NiCdGe8 (C222)

NiCdGe8 was built from PdCdSn8 (C2; itself made from AuSn4 by substitution) by replacing Pd by Ni, then replacing Sn by Ge.

How was it computed?
The geometry is from PBEsol (VASP, 500 eV cutoff) under symmetry constraints. Values from the machine-learned potential PET-OMat-S follow a separate relaxation.

Computing times, on virtual CPUs of a shared server
Method | k-points | One run
PBEsol (VASP) | 6×6×5 | 3.6 min on 2 CPUs
r2SCAN (VASP) | 6×6×5 | 8 min on 1 CPU
PET-OMat-S | n/a | under 1 s on 1 CPU
One run is the wall time to compute the 10-atom cell from scratch, at fixed geometry with those k-points, plus any analysis of its bands, orbitals and charges, which differs between methods.

The density of states is a broadened average over interpolated bands, and can be 20% or more from the value at the Fermi level itself. The properties listed below are for a state with no moment on Ni.

What does the calculation predict?
Formation energy (eV/atom): PBEsol gives 0.105, PET-OMat-S gives 0.148
Volume per atom (Å³): PBEsol gives 18.04, PET-OMat-S gives 19.05
Density of states at E_F (states/eV per atom): PBEsol gives 0.39

It has no band gap in PBEsol.

What is known of its stability?
At 0 K, PET-OMat-S finds almost no stiffness against one strain. In PBEsol it is unstable against its elements.

Where are the atoms?
The crystal is orthorhombic (C222). Its primitive cell in extended XYZ format, in Å:
10
Lattice="2.9862 -5.0197 0 2.9862 5.0197 0 0 0 6.0165" pbc="T T T"
Ni 2.986 4.939 0
Cd 2.986 -0.081 3.008
Ge 4.044 1.204 5.203
Ge 1.929 1.204 0.814
Ge 3.733 -3.692 4.108
Ge 2.239 -3.692 1.908
Ge 2.239 3.531 4.108
Ge 3.733 3.531 1.908
Ge 1.929 -1.366 5.203
Ge 4.044 -1.366 0.814